Computed properties of CdInGaSiO6 (R3)

CdInGaSiO6 was built from CdIn2GeO6 (R3) by replacing Ge by Si, then replacing 50% of the In by Ga in an ordered pattern.

How was it computed?
The geometry is from HSE06 (our DFT code, 420 eV cutoff) under symmetry constraints. Values from r2SCAN (our DFT code) and the machine-learned potential MACE-MPA-0 follow a separate relaxation.

Computing times, on virtual CPUs of a shared AMD EPYC server
Method | k-points | One run
HSE06 (our DFT code) | 6×6×6 | 1.8 min on 2 CPUs
r2SCAN (our DFT code) | 6×6×6 | 61 s on 1 CPU
SCAN (VASP) | 6×6×6 | not given
DD-RSH-CAM (our DFT code) | 3×3×3 | 51 s on 1 CPU
HSE06+BSE (VASP) | 7×7×7 | not given
MACE-MPA-0 | n/a | under 1 s on 1 CPU
One run is the wall time to compute the 10-atom cell from scratch, at fixed geometry with those k-points, plus any analysis of its bands, orbitals and charges, which differs between methods. One run of DD-RSH-CAM (our DFT code) leaves out the run for its permittivity. The time of a method with +BSE in its name includes its semilocal bands and screening, but not the run whose gap it borrows.

Where are the atoms?
The crystal is trigonal (R3). Its primitive cell in extended XYZ format, in Å:
10
Lattice="2.5464 -1.4701 -4.7529 -2.5464 -1.4701 -4.7529 0 2.9403 -4.7529" pbc="T T T"
O -0.888 1.259 -7.65
O -0.646 -1.398 -7.65
O 1.534 0.139 -7.65
O 0.852 1.137 -5.582
O -1.411 0.17 -5.582
O 0.559 -1.307 -5.582
Si 0 0 -6.729
Cd 0 0 -0.03
Ga 0 0 -11.212
In 0 0 -3.802

What does the calculation predict?
Property | Method and value
Band gap (eV) | HSE06 gives 3.67, r2SCAN gives 2.58
Formation energy (eV/atom) | HSE06 gives −1.889, r2SCAN gives −2.052, MACE-MPA-0 gives −1.966
Volume per atom (Å³) | HSE06 gives 10.68, r2SCAN gives 10.71, MACE-MPA-0 gives 11.07
Bulk modulus (GPa) | MACE-MPA-0 gives 170

In HSE06 the gap is indirect. The hybrid DD-RSH-CAM in our DFT code disagrees on the band gap, giving 5.08 eV. Local-orbital optB88-vdW in the program SIESTA disagrees on the band gap, giving 1.54 eV. Excitons were added by the Bethe-Salpeter equation (HSE06+BSE, in VASP), on r2SCAN bands moved rigidly to the gap of HSE06. The equation's k-mesh and limited bands can put its refractive index 5% off, or 10% near the absorption edge. HSE06's gap is often 1 to 3 eV too narrow in a wide-gap crystal, and about 1 eV in a thin film, which puts the excitons too low by as much, and an index up to 15% too high. In HSE06+BSE, the mean refractive index at 589 nm is 2.03.

What is known of its stability?
At 0 K, HSE06 finds no imaginary vibration at the zone centre. Its HSE06 energy of mixing from CdIn2SiO6 and CdGa2SiO6 in the R3 structure is −22 meV/atom.